Relaxed structures: Pb2SeO4F2

In Pb2SeO4F2, one O atom in 16 (site 1 of 2) was replaced by N or P. All runs used one cell of 36 atoms, in which the atoms and the lattice relaxed.

Pb2SeO4F2 (C2/c), relaxed in PBEsol:
{"group": "C2/c", "cell": {"a": 14.201, "b": 4.584, "c": 8.761, "beta": 108.63}, "sites": [["F", "8f", 0.2463, 0.4566, 0.1204], ["O", "8f", 0.0053, 0.2432, 0.9056], ["O", "8f", 0.1023, 0.3398, 0.2952], ["Pb", "8f", 0.1601, 0.0124, 0.5778], ["Se", "4e", 0, 0.4607, 0.75]]}

Pb2SeO4F2 (C2/c), relaxed in r2SCAN:
{"group": "C2/c", "cell": {"a": 14.179, "b": 4.61, "c": 8.823, "beta": 108.74}, "sites": [["F", "8f", 0.2472, 0.4513, 0.1199], ["O", "8f", 0.0071, 0.2446, 0.9043], ["O", "8f", 0.1016, 0.3432, 0.2924], ["Pb", "8f", 0.1606, 0.0112, 0.5781], ["Se", "4e", 0, 0.4592, 0.75]]}

Pb2SeO4F2 (C2/c), relaxed in HISS:
{"group": "C2/c", "cell": {"a": 14.177, "b": 4.648, "c": 8.787, "beta": 107.86}, "sites": [["F", "8f", 0.2492, 0.4437, 0.62], ["O", "8f", 0.0105, 0.2524, 0.4033], ["O", "8f", 0.099, 0.3423, 0.7842], ["Pb", "8f", 0.1588, 0.0065, 0.58], ["Se", "4e", 0, 0.4628, 0.25]]}

N substituting for O (site 1 of 2) in Pb2SeO4F2 (C2/c), 1 in 16, spin-polarized, relaxed in HSE06:
36
Lattice="-7.1947 2.315 -0.1321 0.0326 9.3621 -0.0513 -4.3985 -2.3092 -8.4426" pbc="T T T"
Pb -9.512 -0.014 -7.896
Pb -9.539 4.639 -7.875
O -4.757 3.612 -7.671
O -4.809 -1.172 -7.615
F -8.373 2.594 -7.509
F -8.305 7.304 -7.548
O -6.402 0.827 -6.763
O -6.401 5.459 -6.667
Se -5.112 -0.109 -6.39
Se -5.08 4.546 -6.353
O -3.792 0.808 -6.084
O -3.775 5.466 -6.002
F -9.035 4.858 -5.384
F -9.014 9.644 -5.445
O -5.386 3.518 -5.102
N -5.429 8.157 -5.114
Pb -7.851 2.318 -5.013
Pb -7.818 6.976 -5.023
O -6.16 1.022 -3.595
Pb -3.706 2.39 -3.587
Pb -3.711 7.072 -3.644
O -6.168 5.848 -3.503
F -2.559 -0.225 -3.219
F -2.519 4.376 -3.166
O -7.792 3.924 -2.58
O -7.783 8.585 -2.576
Se -6.45 9.49 -2.294
Se -6.487 4.844 -2.235
O -5.17 3.938 -1.897
O -5.147 8.573 -1.93
F -3.261 2.046 -1.089
O -6.737 10.545 -1.064
F -3.175 6.828 -1.013
O -6.811 5.813 -0.939
Pb -2.047 9.359 -0.763
Pb -2.015 4.765 -0.722

N substituting for O (site 1 of 2) in Pb2SeO4F2 (C2/c), 1 in 16, spin-polarized, relaxed in PBEsol:
36
Lattice="-7.1743 2.2561 -0.1253 0.044 9.1593 -0.0538 -4.3836 -2.2615 -8.3035" pbc="T T T"
Pb -9.48 0.064 -7.768
Pb -9.497 4.619 -7.76
O -4.691 3.512 -7.596
O -4.752 -1.187 -7.461
F -8.395 2.469 -7.399
F -8.326 7.083 -7.448
O -6.386 0.854 -6.702
O -6.381 5.38 -6.631
Se -5.061 4.449 -6.265
Se -5.096 -0.087 -6.242
O -3.754 0.837 -5.927
O -3.734 5.354 -5.863
F -8.936 4.686 -5.282
F -8.927 9.354 -5.343
O -5.427 3.409 -5.013
N -5.455 8.014 -4.95
Pb -7.837 2.335 -4.929
Pb -7.809 6.923 -4.93
O -6.057 0.973 -3.579
Pb -3.695 6.853 -3.583
Pb -3.664 2.256 -3.548
O -6.092 5.745 -3.464
F -2.6 -0.164 -3.172
F -2.542 4.331 -3.139
O -7.775 3.797 -2.596
O -7.769 8.356 -2.597
Se -6.419 9.249 -2.259
Se -6.46 4.719 -2.2
O -5.133 3.806 -1.816
O -5.118 8.328 -1.816
O -6.753 10.352 -1.058
F -3.183 2.077 -1.047
F -3.134 6.709 -0.998
O -6.837 5.684 -0.888
Pb -2.036 4.545 -0.697
Pb -2.038 9.083 -0.721

N substituting for O (site 1 of 2) in Pb2SeO4F2 (C2/c), 1 in 16, spin-polarized, relaxed in r2SCAN:
36
Lattice="-7.1422 2.2766 -0.0888 0.0401 9.2298 -0.0517 -4.3201 -2.2795 -8.3496" pbc="T T T"
Pb -9.381 0.062 -7.784
Pb -9.4 4.66 -7.774
O -4.667 3.54 -7.612
O -4.708 -1.177 -7.525
F -8.234 7.167 -7.461
F -8.298 2.531 -7.413
O -6.329 0.83 -6.707
O -6.326 5.403 -6.627
Se -5.036 -0.106 -6.296
Se -5.011 4.475 -6.287
O -3.71 0.817 -5.976
O -3.691 5.38 -5.908
F -8.892 4.754 -5.268
F -8.876 9.454 -5.329
O -5.351 3.445 -5.034
N -5.37 8.034 -5.019
Pb -7.785 2.349 -4.919
Pb -7.77 6.958 -4.929
Pb -3.634 2.275 -3.551
Pb -3.635 6.894 -3.587
O -6.053 1.006 -3.544
O -6.078 5.78 -3.446
F -2.558 -0.196 -3.19
F -2.509 4.339 -3.151
O -7.726 8.453 -2.551
O -7.733 3.851 -2.545
Se -6.422 4.771 -2.177
Se -6.383 9.348 -2.237
O -5.1 3.861 -1.815
O -5.084 8.425 -1.831
F -3.182 2.061 -1.04
F -3.133 6.734 -0.983
O -6.695 10.42 -1.014
O -6.771 5.739 -0.874
Pb -2.034 4.591 -0.691
Pb -2.035 9.157 -0.725

N substituting for O (site 1 of 2) in Pb2SeO4F2 (C2/c), 1 in 16, spin-polarized, relaxed in HISS:
36
Lattice="-7.1429 2.3008 -0.1298 0.0301 9.2979 -0.0458 -4.3658 -2.297 -8.3914" pbc="T T T"
Pb -9.446 -0.005 -7.843
Pb -9.468 4.626 -7.827
O -4.786 -1.141 -7.576
O -4.75 3.593 -7.626
F -8.319 2.585 -7.465
F -8.25 7.258 -7.505
O -6.356 0.83 -6.697
O -6.355 5.434 -6.608
Se -5.073 -0.1 -6.35
Se -5.045 4.524 -6.318
O -3.767 0.816 -6.056
O -3.748 5.44 -5.992
F -8.944 9.582 -5.394
F -8.963 4.835 -5.336
O -5.325 3.509 -5.071
N -5.368 8.107 -5.079
Pb -7.792 2.309 -4.983
Pb -7.768 6.934 -4.99
O -6.136 1.005 -3.568
Pb -3.684 2.356 -3.565
Pb -3.677 7.003 -3.606
O -6.146 5.79 -3.48
F -2.545 -0.237 -3.205
F -2.512 4.339 -3.159
O -7.739 3.885 -2.535
O -7.73 8.515 -2.537
Se -6.407 9.414 -2.273
Se -6.442 4.801 -2.215
O -5.135 3.897 -1.896
O -5.114 8.499 -1.931
F -3.224 2.036 -1.069
F -3.157 6.762 -1.002
O -6.67 10.458 -1.049
O -6.74 5.768 -0.931
Pb -2.023 9.296 -0.755
Pb -2.009 4.71 -0.715

P substituting for O (site 1 of 2) in Pb2SeO4F2 (C2/c), 1 in 16, spin-polarized, relaxed in HSE06:
36
Lattice="-7.1851 2.3112 0.0237 0.1156 9.6044 -0.0082 -4.256 -2.448 -8.5623" pbc="T T T"
Pb -9.282 0.009 -7.895
Pb -9.441 4.506 -7.946
O -4.663 -1.319 -7.794
F -8.232 2.507 -7.722
O -4.642 3.626 -7.661
F -8.026 7.528 -7.45
O -6.202 0.802 -7.157
Se -4.96 -0.15 -6.653
O -6.14 5.605 -6.688
O -3.597 0.747 -6.452
Se -4.933 4.548 -6.325
O -3.565 5.316 -5.888
F -8.742 4.636 -5.47
F -8.869 9.79 -5.366
O -5.419 3.533 -5.119
Pb -7.876 6.84 -5.088
Pb -7.806 2.441 -4.782
P -5.369 8.347 -4.791
Pb -3.118 7.084 -3.583
O -6.056 5.957 -3.515
Pb -3.755 2.455 -3.387
O -6.126 1.169 -3.267
F -2.375 -0.367 -3.19
F -2.354 4.289 -3.114
O -7.67 3.967 -2.697
Se -6.399 4.914 -2.296
O -7.759 8.981 -2.303
O -5.076 3.995 -1.952
Se -6.396 9.821 -1.968
O -5.145 8.847 -1.612
F -3.356 1.983 -1.108
O -6.753 5.801 -0.955
F -3.09 7.03 -0.841
O -6.688 10.855 -0.712
Pb -1.957 4.894 -0.584
Pb -2.022 9.431 -0.511

P substituting for O (site 1 of 2) in Pb2SeO4F2 (C2/c), 1 in 16, spin-polarized, relaxed in PBEsol:
36
Lattice="-7.2073 2.2513 -0.0664 0.0938 9.291 -0.0418 -4.3573 -2.3281 -8.3861" pbc="T T T"
Pb -9.46 0.106 -7.867
Pb -9.549 4.562 -7.863
O -4.711 -1.162 -7.655
O -4.681 3.537 -7.631
F -8.386 2.452 -7.5
F -8.242 7.216 -7.469
O -6.341 0.887 -6.896
O -6.287 5.449 -6.642
Se -5.05 -0.067 -6.414
Se -5.008 4.455 -6.272
O -3.698 0.874 -6.157
O -3.64 5.282 -5.854
F -8.862 9.425 -5.363
F -8.915 4.552 -5.313
Pb -7.999 6.794 -5.092
O -5.432 3.403 -5.044
Pb -7.821 2.337 -4.918
P -5.46 7.969 -4.668
Pb -3.68 2.225 -3.517
O -6.081 5.788 -3.523
Pb -3.205 6.797 -3.492
O -6.119 1.065 -3.412
F -2.489 -0.255 -3.173
F -2.466 4.196 -3.106
O -7.767 3.835 -2.631
O -7.854 8.602 -2.457
Se -6.46 4.775 -2.253
Se -6.47 9.442 -2.104
O -5.137 3.858 -1.836
O -5.205 8.477 -1.674
F -3.254 2.049 -1.097
O -6.84 5.756 -0.942
F -3.131 6.822 -0.921
O -6.777 10.536 -0.882
Pb -1.999 4.614 -0.629
Pb -1.998 9.206 -0.632

P substituting for O (site 1 of 2) in Pb2SeO4F2 (C2/c), 1 in 16, spin-polarized, relaxed in r2SCAN:
36
Lattice="-7.1332 2.2896 -0.0083 0.0859 9.4255 -0.0482 -4.24 -2.3537 -8.4483" pbc="T T T"
Pb -9.246 0.105 -7.853
Pb -9.36 4.628 -7.877
O -4.623 -1.18 -7.74
O -4.622 3.592 -7.656
F -8.198 2.567 -7.528
F -8.055 7.398 -7.47
O -6.225 0.88 -6.996
O -6.201 5.5 -6.648
Se -4.94 -0.064 -6.535
O -3.596 0.864 -6.291
Se -4.931 4.503 -6.303
O -3.572 5.331 -5.898
F -8.783 4.616 -5.279
F -8.757 9.586 -5.34
O -5.337 3.458 -5.077
Pb -7.867 6.853 -5.078
Pb -7.742 2.393 -4.866
P -5.341 8.176 -4.77
Pb -3.632 2.292 -3.493
O -6.025 5.846 -3.494
Pb -3.154 6.89 -3.534
O -6.073 1.149 -3.312
F -2.412 -0.308 -3.183
F -2.403 4.238 -3.139
O -7.675 3.908 -2.571
O -7.74 8.767 -2.384
Se -6.373 4.849 -2.223
Se -6.376 9.624 -2.042
O -5.051 3.933 -1.841
O -5.104 8.665 -1.665
F -3.244 2.031 -1.098
O -6.718 5.824 -0.914
F -3.118 6.888 -0.922
O -6.677 10.669 -0.787
Pb -1.995 4.713 -0.631
Pb -2.012 9.322 -0.647

P substituting for O (site 1 of 2) in Pb2SeO4F2 (C2/c), 1 in 16, spin-polarized, relaxed in HISS:
36
Lattice="-7.0963 2.3043 0.0499 0.1151 9.5786 -0.0196 -4.1692 -2.4321 -8.4948" pbc="T T T"
Pb -9.292 4.524 -7.862
Pb -9.121 0.037 -7.819
O -4.589 -1.299 -7.744
F -8.087 2.55 -7.639
O -4.588 3.636 -7.586
F -7.906 7.534 -7.396
O -6.105 0.806 -7.102
Se -4.872 -0.142 -6.611
O -6.052 5.609 -6.613
O -3.524 0.756 -6.429
Se -4.864 4.552 -6.261
O -3.503 5.308 -5.831
F -8.623 4.65 -5.391
F -8.727 9.746 -5.3
O -5.34 3.544 -5.065
Pb -7.773 6.85 -5.038
P -5.26 8.338 -4.771
Pb -7.699 2.445 -4.722
Pb -3.053 7.035 -3.556
O -5.971 5.938 -3.474
Pb -3.682 2.428 -3.369
F -2.327 -0.39 -3.156
O -6.057 1.181 -3.205
F -2.303 4.254 -3.102
O -7.558 3.954 -2.668
Se -6.3 4.896 -2.27
O -7.651 8.959 -2.261
O -4.987 3.98 -1.945
Se -6.302 9.8 -1.937
O -5.055 8.835 -1.607
F -3.306 1.967 -1.094
O -6.642 5.769 -0.934
F -3.05 6.997 -0.825
O -6.583 10.809 -0.679
Pb -1.94 4.871 -0.578
Pb -2.016 9.389 -0.521
